Relaxed structures: Pb3SnSeTe3

Biaxial strain was applied to Pb3SnSeTe3 in the (001) plane. Positive strain is tensile. Indices refer to the conventional cell of the ordered crystal (P4/mmm). The atoms and the rest of the lattice relaxed, so that the only stress is the imposed one.

Pb3SnSeTe3 (P4/mmm), relaxed in LDA (VASP):
{"group": "P4/mmm", "cell": {"a": 4.44, "c": 12.56}, "sites": [["Pb", "1b", 0, 0, 0.5], ["Pb", "2h", 0.5, 0.5, 0.2577], ["Se", "1d", 0.5, 0.5, 0.5], ["Sn", "1a", 0, 0, 0], ["Te", "1c", 0.5, 0.5, 0], ["Te", "2g", 0, 0, 0.2472]]}

Pb3SnSeTe3 (P4/mmm), relaxed in GAM (VASP):
{"group": "P4/mmm", "cell": {"a": 4.694, "c": 13.303}, "sites": [["Pb", "1b", 0, 0, 0.5], ["Pb", "2h", 0.5, 0.5, 0.2578], ["Se", "1d", 0.5, 0.5, 0.5], ["Sn", "1a", 0, 0, 0], ["Te", "1c", 0.5, 0.5, 0], ["Te", "2g", 0, 0, 0.2493]]}

Pb3SnSeTe3 (P4/mmm), relaxed in HISS+SOC (our DFT code):
{"group": "P4/mmm", "cell": {"a": 4.502, "c": 12.708}, "sites": [["Pb", "1b", 0, 0, 0.5], ["Pb", "2h", 0.5, 0.5, 0.2592], ["Se", "1d", 0.5, 0.5, 0.5], ["Sn", "1a", 0, 0, 0], ["Te", "1c", 0.5, 0.5, 0], ["Te", "2g", 0, 0, 0.2471]]}

Pb3SnSeTe3 (P4/mmm), relaxed in optB88-vdW (CP2K):
{"group": "P4/mmm", "cell": {"a": 4.609, "c": 13.054}, "sites": [["Pb", "1b", 0, 0, 0.5], ["Pb", "2h", 0.5, 0.5, 0.2574], ["Se", "1d", 0.5, 0.5, 0.5], ["Sn", "1a", 0, 0, 0], ["Te", "1c", 0.5, 0.5, 0], ["Te", "2g", 0, 0, 0.248]]}

Pb3SnSeTe3 (P4/mmm), +1% biaxial strain in the (001) plane, relaxed in r2SCAN (our DFT code):
{"group": "P4/mmm", "cell": {"a": 4.579, "c": 12.816}, "sites": [["Pb", "1b", 0, 0, 0.5], ["Pb", "2h", 0.5, 0.5, 0.2575], ["Se", "1d", 0.5, 0.5, 0.5], ["Sn", "1a", 0, 0, 0], ["Te", "1c", 0.5, 0.5, 0], ["Te", "2g", 0, 0, 0.2479]]}

Pb3SnSeTe3 (P4/mmm), +1% biaxial strain in the (001) plane, relaxed in PBEsol (our DFT code):
{"group": "P4/mmm", "cell": {"a": 4.517, "c": 12.65}, "sites": [["Pb", "1b", 0, 0, 0.5], ["Pb", "2h", 0.5, 0.5, 0.2574], ["Se", "1d", 0.5, 0.5, 0.5], ["Sn", "1a", 0, 0, 0], ["Te", "1c", 0.5, 0.5, 0], ["Te", "2g", 0, 0, 0.2474]]}

Pb3SnSeTe3 (P4/mmm), +1% biaxial strain in the (001) plane, relaxed in LDA (VASP):
{"group": "P4/mmm", "cell": {"a": 4.484, "c": 12.553}, "sites": [["Pb", "1b", 0, 0, 0.5], ["Pb", "2h", 0.5, 0.5, 0.2577], ["Se", "1d", 0.5, 0.5, 0.5], ["Sn", "1a", 0, 0, 0], ["Te", "1c", 0.5, 0.5, 0], ["Te", "2g", 0, 0, 0.2475]]}

Pb3SnSeTe3 (P4/mmm), +1% biaxial strain in the (001) plane, relaxed in GAM (VASP):
{"group": "P4/mmm", "cell": {"a": 4.741, "c": 13.276}, "sites": [["Pb", "1b", 0, 0, 0.5], ["Pb", "2h", 0.5, 0.5, 0.2579], ["Se", "1d", 0.5, 0.5, 0.5], ["Sn", "1a", 0, 0, 0], ["Te", "1c", 0.5, 0.5, 0], ["Te", "2g", 0, 0, 0.2494]]}

Pb3SnSeTe3 (P4/mmm), +1% biaxial strain in the (001) plane, relaxed in SCAN (VASP):
{"group": "P4/mmm", "cell": {"a": 4.554, "c": 12.758}, "sites": [["Pb", "1b", 0, 0, 0.5], ["Pb", "2h", 0.5, 0.5, 0.2577], ["Se", "1d", 0.5, 0.5, 0.5], ["Sn", "1a", 0, 0, 0], ["Te", "1c", 0.5, 0.5, 0], ["Te", "2g", 0, 0, 0.2483]]}

Pb3SnSeTe3 (P4/mmm), +1% biaxial strain in the (001) plane, relaxed in HISS+SOC (our DFT code):
{"group": "P4/mmm", "cell": {"a": 4.547, "c": 12.683}, "sites": [["Pb", "1b", 0, 0, 0.5], ["Pb", "2h", 0.5, 0.5, 0.2597], ["Se", "1d", 0.5, 0.5, 0.5], ["Sn", "1a", 0, 0, 0], ["Te", "1c", 0.5, 0.5, 0], ["Te", "2g", 0, 0, 0.2472]]}

Pb3SnSeTe3 (P4/mmm), +1% biaxial strain in the (001) plane, relaxed in optB88-vdW (CP2K):
{"group": "P4/mmm", "cell": {"a": 4.656, "c": 13.041}, "sites": [["Pb", "1b", 0, 0, 0.5], ["Pb", "2h", 0.5, 0.5, 0.2574], ["Se", "1d", 0.5, 0.5, 0.5], ["Sn", "1a", 0, 0, 0], ["Te", "1c", 0.5, 0.5, 0], ["Te", "2g", 0, 0, 0.2482]]}

Pb3SnSeTe3 (P4/mmm), +2% biaxial strain in the (001) plane, relaxed in r2SCAN (our DFT code):
{"group": "P4/mmm", "cell": {"a": 4.624, "c": 12.805}, "sites": [["Pb", "1b", 0, 0, 0.5], ["Pb", "2h", 0.5, 0.5, 0.2576], ["Se", "1d", 0.5, 0.5, 0.5], ["Sn", "1a", 0, 0, 0], ["Te", "1c", 0.5, 0.5, 0], ["Te", "2g", 0, 0, 0.2481]]}

Pb3SnSeTe3 (P4/mmm), +2% biaxial strain in the (001) plane, relaxed in PBEsol (our DFT code):
{"group": "P4/mmm", "cell": {"a": 4.562, "c": 12.643}, "sites": [["Pb", "1b", 0, 0, 0.5], ["Pb", "2h", 0.5, 0.5, 0.2575], ["Se", "1d", 0.5, 0.5, 0.5], ["Sn", "1a", 0, 0, 0], ["Te", "1c", 0.5, 0.5, 0], ["Te", "2g", 0, 0, 0.2477]]}

Pb3SnSeTe3 (P4/mmm), +2% biaxial strain in the (001) plane, relaxed in LDA (VASP):
{"group": "P4/mmm", "cell": {"a": 4.529, "c": 12.546}, "sites": [["Pb", "1b", 0, 0, 0.5], ["Pb", "2h", 0.5, 0.5, 0.2577], ["Se", "1d", 0.5, 0.5, 0.5], ["Sn", "1a", 0, 0, 0], ["Te", "1c", 0.5, 0.5, 0], ["Te", "2g", 0, 0, 0.2478]]}

Pb3SnSeTe3 (P4/mmm), +2% biaxial strain in the (001) plane, relaxed in GAM (VASP):
{"group": "P4/mmm", "cell": {"a": 4.788, "c": 13.249}, "sites": [["Pb", "1b", 0, 0, 0.5], ["Pb", "2h", 0.5, 0.5, 0.258], ["Se", "1d", 0.5, 0.5, 0.5], ["Sn", "1a", 0, 0, 0], ["Te", "1c", 0.5, 0.5, 0], ["Te", "2g", 0, 0, 0.2496]]}

Pb3SnSeTe3 (P4/mmm), +2% biaxial strain in the (001) plane, relaxed in SCAN (VASP):
{"group": "P4/mmm", "cell": {"a": 4.599, "c": 12.751}, "sites": [["Pb", "1b", 0, 0, 0.5], ["Pb", "2h", 0.5, 0.5, 0.2579], ["Se", "1d", 0.5, 0.5, 0.5], ["Sn", "1a", 0, 0, 0], ["Te", "1c", 0.5, 0.5, 0], ["Te", "2g", 0, 0, 0.2485]]}

Pb3SnSeTe3 (P4/mmm), +2% biaxial strain in the (001) plane, relaxed in HISS+SOC (our DFT code):
{"group": "P4/mmm", "cell": {"a": 4.592, "c": 12.658}, "sites": [["Pb", "1b", 0, 0, 0.5], ["Pb", "2h", 0.5, 0.5, 0.26], ["Se", "1d", 0.5, 0.5, 0.5], ["Sn", "1a", 0, 0, 0], ["Te", "1c", 0.5, 0.5, 0], ["Te", "2g", 0, 0, 0.2472]]}

Pb3SnSeTe3 (P4/mmm), +2% biaxial strain in the (001) plane, relaxed in optB88-vdW (CP2K):
{"group": "P4/mmm", "cell": {"a": 4.702, "c": 13.029}, "sites": [["Pb", "1b", 0, 0, 0.5], ["Pb", "2h", 0.5, 0.5, 0.2575], ["Se", "1d", 0.5, 0.5, 0.5], ["Sn", "1a", 0, 0, 0], ["Te", "1c", 0.5, 0.5, 0], ["Te", "2g", 0, 0, 0.2484]]}

Pb3SnSeTe3 (P4/mmm), +3% biaxial strain in the (001) plane, relaxed in r2SCAN (our DFT code):
{"group": "P4/mmm", "cell": {"a": 4.669, "c": 12.793}, "sites": [["Pb", "1b", 0, 0, 0.5], ["Pb", "2h", 0.5, 0.5, 0.2577], ["Se", "1d", 0.5, 0.5, 0.5], ["Sn", "1a", 0, 0, 0], ["Te", "1c", 0.5, 0.5, 0], ["Te", "2g", 0, 0, 0.2483]]}

Pb3SnSeTe3 (P4/mmm), +3% biaxial strain in the (001) plane, relaxed in PBEsol (our DFT code):
{"group": "P4/mmm", "cell": {"a": 4.606, "c": 12.636}, "sites": [["Pb", "1b", 0, 0, 0.5], ["Pb", "2h", 0.5, 0.5, 0.2576], ["Se", "1d", 0.5, 0.5, 0.5], ["Sn", "1a", 0, 0, 0], ["Te", "1c", 0.5, 0.5, 0], ["Te", "2g", 0, 0, 0.2479]]}

Pb3SnSeTe3 (P4/mmm), +3% biaxial strain in the (001) plane, relaxed in LDA (VASP):
{"group": "P4/mmm", "cell": {"a": 4.573, "c": 12.539}, "sites": [["Pb", "1b", 0, 0, 0.5], ["Pb", "2h", 0.5, 0.5, 0.2577], ["Se", "1d", 0.5, 0.5, 0.5], ["Sn", "1a", 0, 0, 0], ["Te", "1c", 0.5, 0.5, 0], ["Te", "2g", 0, 0, 0.248]]}

Pb3SnSeTe3 (P4/mmm), +3% biaxial strain in the (001) plane, relaxed in GAM (VASP):
{"group": "P4/mmm", "cell": {"a": 4.834, "c": 13.223}, "sites": [["Pb", "1b", 0, 0, 0.5], ["Pb", "2h", 0.5, 0.5, 0.2582], ["Se", "1d", 0.5, 0.5, 0.5], ["Sn", "1a", 0, 0, 0], ["Te", "1c", 0.5, 0.5, 0], ["Te", "2g", 0, 0, 0.2497]]}

Pb3SnSeTe3 (P4/mmm), +3% biaxial strain in the (001) plane, relaxed in SCAN (VASP):
{"group": "P4/mmm", "cell": {"a": 4.644, "c": 12.742}, "sites": [["Pb", "1b", 0, 0, 0.5], ["Pb", "2h", 0.5, 0.5, 0.2579], ["Se", "1d", 0.5, 0.5, 0.5], ["Sn", "1a", 0, 0, 0], ["Te", "1c", 0.5, 0.5, 0], ["Te", "2g", 0, 0, 0.2487]]}

Pb3SnSeTe3 (P4/mmm), +3% biaxial strain in the (001) plane, relaxed in HISS+SOC (our DFT code):
{"group": "P4/mmm", "cell": {"a": 4.637, "c": 12.634}, "sites": [["Pb", "1b", 0, 0, 0.5], ["Pb", "2h", 0.5, 0.5, 0.2602], ["Se", "1d", 0.5, 0.5, 0.5], ["Sn", "1a", 0, 0, 0], ["Te", "1c", 0.5, 0.5, 0], ["Te", "2g", 0, 0, 0.2473]]}

Pb3SnSeTe3 (P4/mmm), +3% biaxial strain in the (001) plane, relaxed in optB88-vdW (CP2K):
{"group": "P4/mmm", "cell": {"a": 4.748, "c": 13.016}, "sites": [["Pb", "1b", 0, 0, 0.5], ["Pb", "2h", 0.5, 0.5, 0.2576], ["Se", "1d", 0.5, 0.5, 0.5], ["Sn", "1a", 0, 0, 0], ["Te", "1c", 0.5, 0.5, 0], ["Te", "2g", 0, 0, 0.2486]]}

Pb3SnSeTe3 (P4/mmm), +3% biaxial strain in the (001) plane, other dimensions held, relaxed in r2SCAN (our DFT code):
{"group": "P4/mmm", "cell": {"a": 4.669, "c": 12.827}, "sites": [["Pb", "1b", 0, 0, 0.5], ["Pb", "2h", 0.5, 0.5, 0.2577], ["Se", "1d", 0.5, 0.5, 0.5], ["Sn", "1a", 0, 0, 0], ["Te", "1c", 0.5, 0.5, 0], ["Te", "2g", 0, 0, 0.2484]]}

Pb3SnSeTe3 (P4/mmm), +3% biaxial strain in the (001) plane, other dimensions held, relaxed in PBEsol (our DFT code):
{"group": "P4/mmm", "cell": {"a": 4.606, "c": 12.657}, "sites": [["Pb", "1b", 0, 0, 0.5], ["Pb", "2h", 0.5, 0.5, 0.2576], ["Se", "1d", 0.5, 0.5, 0.5], ["Sn", "1a", 0, 0, 0], ["Te", "1c", 0.5, 0.5, 0], ["Te", "2g", 0, 0, 0.2479]]}

Pb3SnSeTe3 (P4/mmm), +3% biaxial strain in the (001) plane, other dimensions held, relaxed in LDA (VASP):
{"group": "P4/mmm", "cell": {"a": 4.573, "c": 12.561}, "sites": [["Pb", "1b", 0, 0, 0.5], ["Pb", "2h", 0.5, 0.5, 0.2578], ["Se", "1d", 0.5, 0.5, 0.5], ["Sn", "1a", 0, 0, 0], ["Te", "1c", 0.5, 0.5, 0], ["Te", "2g", 0, 0, 0.248]]}

Pb3SnSeTe3 (P4/mmm), +3% biaxial strain in the (001) plane, other dimensions held, relaxed in GAM (VASP):
{"group": "P4/mmm", "cell": {"a": 4.834, "c": 13.304}, "sites": [["Pb", "1b", 0, 0, 0.5], ["Pb", "2h", 0.5, 0.5, 0.2582], ["Se", "1d", 0.5, 0.5, 0.5], ["Sn", "1a", 0, 0, 0], ["Te", "1c", 0.5, 0.5, 0], ["Te", "2g", 0, 0, 0.2498]]}

Pb3SnSeTe3 (P4/mmm), +3% biaxial strain in the (001) plane, other dimensions held, relaxed in SCAN (VASP):
{"group": "P4/mmm", "cell": {"a": 4.644, "c": 12.766}, "sites": [["Pb", "1b", 0, 0, 0.5], ["Pb", "2h", 0.5, 0.5, 0.2579], ["Se", "1d", 0.5, 0.5, 0.5], ["Sn", "1a", 0, 0, 0], ["Te", "1c", 0.5, 0.5, 0], ["Te", "2g", 0, 0, 0.2487]]}

Pb3SnSeTe3 (P4/mmm), +3% biaxial strain in the (001) plane, other dimensions held, relaxed in HISS+SOC (our DFT code):
{"group": "P4/mmm", "cell": {"a": 4.637, "c": 12.709}, "sites": [["Pb", "1b", 0, 0, 0.5], ["Pb", "2h", 0.5, 0.5, 0.2604], ["Se", "1d", 0.5, 0.5, 0.5], ["Sn", "1a", 0, 0, 0], ["Te", "1c", 0.5, 0.5, 0], ["Te", "2g", 0, 0, 0.2474]]}

Pb3SnSeTe3 (P4/mmm), +3% biaxial strain in the (001) plane, other dimensions held, relaxed in optB88-vdW (CP2K):
{"group": "P4/mmm", "cell": {"a": 4.748, "c": 13.053}, "sites": [["Pb", "1b", 0, 0, 0.5], ["Pb", "2h", 0.5, 0.5, 0.2576], ["Se", "1d", 0.5, 0.5, 0.5], ["Sn", "1a", 0, 0, 0], ["Te", "1c", 0.5, 0.5, 0], ["Te", "2g", 0, 0, 0.2486]]}
